Relaxed structures: Na6CdSn2

Hydrostatic pressure was applied to Na6CdSn2. The atoms and the lattice relaxed at each pressure.

Na6CdSn2 (C2/m), relaxed in revTPSS (VASP):
{"group": "C2/m", "cell": {"a": 10.3, "b": 5.496, "c": 9.338, "beta": 96.32}, "sites": [["Cd", "2a", 0, 0, 0], ["Na", "4i", 0.0232, 0.5, 0.7159], ["Na", "4i", 0.1701, 0, 0.5991], ["Na", "4i", 0.1966, 0.5, 0.0602], ["Sn", "4i", 0.1562, 0, 0.2582]]}

Na6CdSn2 (C2/m), at 2 GPa, relaxed in r2SCAN (VASP):
{"group": "C2/m", "cell": {"a": 9.916, "b": 5.342, "c": 8.958, "beta": 95.33}, "sites": [["Cd", "2a", 0, 0, 0], ["Na", "4i", 0.0157, 0.5, 0.7037], ["Na", "4i", 0.1672, 0, 0.6068], ["Na", "4i", 0.1917, 0.5, 0.0534], ["Sn", "4i", 0.16, 0, 0.2631]]}

Na6CdSn2 (C2/m), at 2 GPa, relaxed in PBEsol (GPAW):
{"group": "C2/m", "cell": {"a": 9.889, "b": 5.32, "c": 8.858, "beta": 94.96}, "sites": [["Cd", "2a", 0, 0, 0], ["Na", "4i", 0.0169, 0.5, 0.6997], ["Na", "4i", 0.1669, 0, 0.6109], ["Na", "4i", 0.1862, 0.5, 0.0485], ["Sn", "4i", 0.1587, 0, 0.2644]]}

Na6CdSn2 (C2/m), at 2 GPa, relaxed in LDA (CP2K):
{"group": "C2/m", "cell": {"a": 9.697, "b": 5.215, "c": 8.704, "beta": 94.74}, "sites": [["Cd", "2a", 0, 0, 0], ["Na", "4i", 0.0155, 0.5, 0.6999], ["Na", "4i", 0.1648, 0, 0.6125], ["Na", "4i", 0.1843, 0.5, 0.0451], ["Sn", "4i", 0.1603, 0, 0.2665]]}

Na6CdSn2 (C2/m), at 4 GPa, relaxed in r2SCAN (VASP):
{"group": "C2/m", "cell": {"a": 9.698, "b": 5.25, "c": 8.677, "beta": 93.99}, "sites": [["Cd", "2a", 0, 0, 0], ["Na", "4i", 0.0162, 0.5, 0.6935], ["Na", "4i", 0.1658, 0, 0.6161], ["Na", "4i", 0.1837, 0.5, 0.0466], ["Sn", "4i", 0.1593, 0, 0.2675]]}

Na6CdSn2 (C2/m), at 4 GPa, relaxed in PBEsol (GPAW):
{"group": "C2/m", "cell": {"a": 9.683, "b": 5.219, "c": 8.597, "beta": 94.04}, "sites": [["Cd", "2a", 0, 0, 0], ["Na", "4i", 0.0154, 0.5, 0.6921], ["Na", "4i", 0.1654, 0, 0.618], ["Na", "4i", 0.1817, 0.5, 0.0439], ["Sn", "4i", 0.1599, 0, 0.2684]]}

Na6CdSn2 (C2/m), at 4 GPa, relaxed in LDA (CP2K):
{"group": "C2/m", "cell": {"a": 9.532, "b": 5.122, "c": 8.399, "beta": 93.15}, "sites": [["Cd", "2a", 0, 0, 0], ["Na", "4i", 0.0172, 0.5, 0.6898], ["Na", "4i", 0.1661, 0, 0.6247], ["Na", "4i", 0.1797, 0.5, 0.04], ["Sn", "4i", 0.1586, 0, 0.2721]]}

Na6CdSn2 (C2/m), at 6 GPa, relaxed in r2SCAN (VASP):
{"group": "C2/m", "cell": {"a": 9.564, "b": 5.161, "c": 8.474, "beta": 92.91}, "sites": [["Cd", "2a", 0, 0, 0], ["Na", "4i", 0.0185, 0.5, 0.6882], ["Na", "4i", 0.1667, 0, 0.621], ["Na", "4i", 0.1799, 0.5, 0.0441], ["Sn", "4i", 0.1583, 0, 0.2704]]}

Na6CdSn2 (C2/m), at 6 GPa, relaxed in PBEsol (GPAW):
{"group": "C2/m", "cell": {"a": 9.532, "b": 5.137, "c": 8.396, "beta": 93.39}, "sites": [["Cd", "2a", 0, 0, 0], ["Na", "4i", 0.0142, 0.5, 0.6864], ["Na", "4i", 0.1644, 0, 0.6236], ["Na", "4i", 0.1786, 0.5, 0.041], ["Sn", "4i", 0.1611, 0, 0.2716]]}

Na6CdSn2 (C2/m), at 6 GPa, relaxed in revTPSS (VASP):
{"group": "C2/m", "cell": {"a": 9.605, "b": 5.169, "c": 8.445, "beta": 93.17}, "sites": [["Cd", "2a", 0, 0, 0], ["Na", "4i", 0.0149, 0.5, 0.6869], ["Na", "4i", 0.1643, 0, 0.6246], ["Na", "4i", 0.1789, 0.5, 0.0413], ["Sn", "4i", 0.1607, 0, 0.2718]]}

Na6CdSn2 (C2/m), at 6 GPa, relaxed in LDA (CP2K):
{"group": "C2/m", "cell": {"a": 9.406, "b": 5.044, "c": 8.186, "beta": 91.66}, "sites": [["Cd", "2a", 0, 0, 0], ["Na", "4i", 0.02, 0.5, 0.6821], ["Na", "4i", 0.168, 0, 0.6305], ["Na", "4i", 0.1751, 0.5, 0.0372], ["Sn", "4i", 0.1569, 0, 0.2754]]}
